Relaxed structures from a DFT study of Si on Ge's site in GeSe (Pnma)

They can include metastable forms and reference structures, such as a clean host or a free molecule. Learned potentials proposed many of the starting structures, and made any amorphous part.

A periodic cell (Ge23Se24Si), relaxed in r2SCAN+rVV10:
48
Lattice="0 -3.7969 -9.0978 0 -11.3908 0 -10.9665 0 -4.5489" pbc="T T T"
Se -9.29 -12.375 -11.519
Se -9.309 -8.524 -11.469
Se -9.285 -4.667 -11.506
Ge -6.831 -8.495 -10.85
Ge -6.811 -12.293 -10.842
Ge -6.802 -4.686 -10.838
Ge -1.282 -12.371 -9.588
Ge -1.338 -8.56 -9.617
Ge -1.302 -4.747 -9.587
Se -7.185 -10.405 -9.172
Se -7.164 -6.602 -9.174
Se -7.164 -2.803 -9.162
Se -3.778 -12.384 -9.03
Se -3.806 -8.583 -9.035
Se -3.793 -4.779 -9.025
Ge -9.656 -10.427 -8.59
Ge -9.637 -6.627 -8.604
Ge -9.642 -2.83 -8.592
Ge -4.134 -10.497 -7.359
Ge -4.138 -6.69 -7.359
Ge -4.137 -2.89 -7.348
Se -9.321 -12.322 -6.906
Se -9.331 -8.517 -6.916
Se -9.303 -4.727 -6.915
Se -1.66 -10.459 -6.737
Se -1.667 -6.662 -6.732
Se -1.665 -2.869 -6.736
Ge -6.851 -12.289 -6.29
Ge -6.86 -8.49 -6.296
Ge -6.824 -4.689 -6.296
Ge -1.334 -12.357 -5.059
Ge -1.338 -8.555 -5.056
Ge -1.343 -4.758 -5.047
Se -7.219 -10.402 -4.603
Se -7.175 -6.603 -4.621
Se -7.174 -2.806 -4.613
Se -3.805 -12.372 -4.478
Se -3.81 -8.588 -4.482
Se -3.817 -4.787 -4.486
Ge -9.649 -6.63 -4.064
Ge -9.649 -2.827 -4.054
Si -9.561 -10.423 -4.001
Ge -4.125 -10.487 -2.791
Ge -4.135 -6.696 -2.801
Ge -4.14 -2.894 -2.806
Se -1.65 -10.462 -2.176
Se -1.663 -6.67 -2.186
Se -1.67 -2.859 -2.181

A periodic cell (Ge47Se48Si), relaxed in r2SCAN+rVV10:
96
Lattice="-10.9665 0 9.0978 10.9665 0 9.0978 0 11.3908 9.0978" pbc="T T T"
Se -1.631 0.938 2.319
Ge -1.362 2.832 4.02
Se 3.865 0.957 4.514
Ge 1.358 0.959 5.081
Ge 1.351 4.746 5.073
Ge -4.129 0.939 6.295
Se 1.631 2.857 6.782
Se 1.627 6.646 6.768
Se -1.627 0.939 6.867
Se -1.627 4.735 6.866
Ge 4.133 2.858 7.36
Ge -1.363 2.837 8.568
Ge -1.355 6.637 8.564
Se -7.15 0.956 9.056
Se 3.858 0.956 9.058
Se -3.864 2.839 9.142
Se 7.126 2.837 9.141
Se 3.856 4.759 9.054
Se -3.855 6.637 9.141
Ge 1.354 0.958 9.621
Ge 1.352 4.762 9.621
Ge 1.355 8.568 9.602
Si -9.533 0.96 9.655
Ge -4.126 0.938 10.843
Ge 6.837 0.94 10.838
Ge -4.123 4.738 10.844
Ge 6.851 4.728 10.842
Ge -4.118 8.539 10.838
Se -9.318 2.798 11.271
Se 1.624 2.86 11.321
Se 1.622 6.673 11.315
Se 1.65 10.512 11.271
Se -1.629 0.938 11.416
Se -1.625 4.737 11.417
Se -1.621 8.537 11.419
Ge -6.818 2.85 11.909
Ge 4.124 2.859 11.898
Ge -6.844 6.646 11.888
Ge 4.121 6.662 11.888
Ge 4.15 10.46 11.908
Ge -1.354 2.838 13.115
Ge -1.356 6.637 13.121
Ge -1.363 10.435 13.121
Se 3.849 0.957 13.598
Se -7.115 4.747 13.595
Se 3.853 4.762 13.592
Se -7.111 8.541 13.592
Se 3.851 8.558 13.593
Se -3.851 2.837 13.7
Se 7.105 2.84 13.691
Se -3.858 6.634 13.69
Se 7.11 6.635 13.69
Se -3.863 10.433 13.691
Ge 1.346 0.958 14.17
Ge 1.352 4.759 14.161
Ge 1.352 8.562 14.172
Ge -4.109 0.938 15.408
Ge -4.114 4.736 15.399
Ge 6.84 4.737 15.392
Ge -4.126 8.53 15.39
Ge 6.851 8.53 15.395
Se 1.61 2.865 15.866
Se 1.626 6.659 15.864
Se 1.632 10.452 15.879
Se -1.608 0.939 15.973
Se -1.619 4.732 15.967
Se -1.627 8.536 15.964
Se 9.346 8.534 15.967
Ge 4.104 2.858 16.439
Ge -6.839 6.65 16.441
Ge 4.126 6.66 16.44
Ge -6.866 10.451 16.435
Ge 4.133 10.45 16.457
Ge -1.318 2.824 17.679
Ge -1.353 6.632 17.66
Ge -1.362 10.432 17.668
Ge 9.644 10.442 17.678
Se 3.854 4.754 18.137
Se -7.113 8.552 18.137
Se -3.852 6.633 18.24
Se 3.857 8.546 18.152
Se -3.864 10.432 18.24
Se 7.123 10.436 18.238
Ge 1.355 4.742 18.698
Ge 1.354 8.545 18.721
Ge -4.12 8.528 19.941
Se 1.623 6.633 20.415
Se 1.627 10.447 20.42
Se -1.619 4.733 20.517
Se -1.622 8.533 20.516
Ge 4.127 10.45 20.996
Ge -1.354 6.634 22.219
Ge -1.353 10.431 22.216
Se -3.852 10.435 22.796
Ge 1.355 8.548 23.262
Se 1.607 10.443 24.966

A periodic cell (Ge23Se24Si), relaxed in HSE06:
48
Lattice="0 -3.7969 -9.0978 0 -11.3908 0 -10.9665 0 -4.5489" pbc="T T T"
Se -9.28 -12.377 -11.513
Se -9.306 -8.518 -11.471
Se -9.275 -4.661 -11.501
Ge -6.817 -12.29 -10.824
Ge -6.84 -8.493 -10.84
Ge -6.809 -4.681 -10.823
Ge -1.295 -12.369 -9.602
Ge -1.34 -8.562 -9.621
Ge -1.309 -4.757 -9.597
Se -7.19 -10.4 -9.164
Se -7.169 -6.598 -9.166
Se -7.164 -2.799 -9.146
Se -3.78 -12.388 -9.037
Se -3.802 -8.587 -9.043
Se -3.794 -4.783 -9.032
Ge -9.654 -10.426 -8.58
Ge -9.636 -6.618 -8.598
Ge -9.639 -2.828 -8.589
Ge -4.128 -10.5 -7.37
Ge -4.134 -6.693 -7.369
Ge -4.134 -2.894 -7.36
Se -9.319 -12.324 -6.91
Se -9.329 -8.511 -6.917
Se -9.297 -4.721 -6.914
Se -1.665 -10.463 -6.737
Se -1.672 -6.668 -6.734
Se -1.673 -2.87 -6.736
Ge -6.861 -12.281 -6.278
Ge -6.866 -8.489 -6.29
Ge -6.831 -4.691 -6.285
Ge -1.337 -12.361 -5.063
Ge -1.34 -8.56 -5.06
Ge -1.347 -4.763 -5.056
Se -7.21 -10.392 -4.591
Se -7.177 -6.604 -4.614
Se -7.174 -2.803 -4.609
Se -3.802 -12.377 -4.486
Se -3.804 -8.592 -4.485
Se -3.81 -4.788 -4.488
Ge -9.644 -6.63 -4.058
Ge -9.642 -2.816 -4.051
Si -9.557 -10.422 -4.003
Ge -4.115 -10.492 -2.8
Ge -4.129 -6.699 -2.808
Ge -4.136 -2.895 -2.812
Se -1.648 -10.467 -2.179
Se -1.666 -6.666 -2.192
Se -1.675 -2.869 -2.189

A periodic cell (Ge23Se24Si), relaxed in DD-RSH-CAM:
48
Lattice="0 -3.7969 -9.0978 0 -11.3908 0 -10.9665 0 -4.5489" pbc="T T T"
Se -9.283 -12.377 -11.512
Se -9.306 -8.518 -11.469
Se -9.278 -4.662 -11.5
Ge -6.809 -12.289 -10.826
Ge -6.831 -8.492 -10.84
Ge -6.801 -4.68 -10.824
Ge -1.283 -12.369 -9.601
Ge -1.33 -8.562 -9.618
Ge -1.298 -4.756 -9.595
Se -7.191 -10.4 -9.161
Se -7.169 -6.598 -9.162
Se -7.165 -2.798 -9.142
Se -3.779 -12.388 -9.041
Se -3.802 -8.588 -9.046
Se -3.793 -4.784 -9.036
Ge -9.665 -10.426 -8.582
Ge -9.646 -6.619 -8.6
Ge -9.649 -2.828 -8.59
Ge -4.137 -10.501 -7.37
Ge -4.143 -6.694 -7.368
Ge -4.143 -2.895 -7.36
Se -9.319 -12.324 -6.907
Se -9.329 -8.512 -6.915
Se -9.297 -4.721 -6.912
Se -1.664 -10.463 -6.739
Se -1.672 -6.667 -6.736
Se -1.672 -2.869 -6.739
Ge -6.851 -12.28 -6.279
Ge -6.856 -8.487 -6.29
Ge -6.821 -4.69 -6.285
Ge -1.327 -12.36 -5.062
Ge -1.329 -8.559 -5.059
Ge -1.337 -4.762 -5.054
Se -7.212 -10.391 -4.59
Se -7.178 -6.603 -4.61
Se -7.174 -2.802 -4.605
Se -3.802 -12.378 -4.49
Se -3.803 -8.593 -4.489
Se -3.81 -4.789 -4.491
Ge -9.655 -6.63 -4.06
Ge -9.652 -2.817 -4.053
Si -9.564 -10.423 -4.002
Ge -4.126 -10.493 -2.799
Ge -4.138 -6.7 -2.808
Ge -4.146 -2.896 -2.812
Se -1.649 -10.466 -2.182
Se -1.666 -6.666 -2.194
Se -1.675 -2.868 -2.19
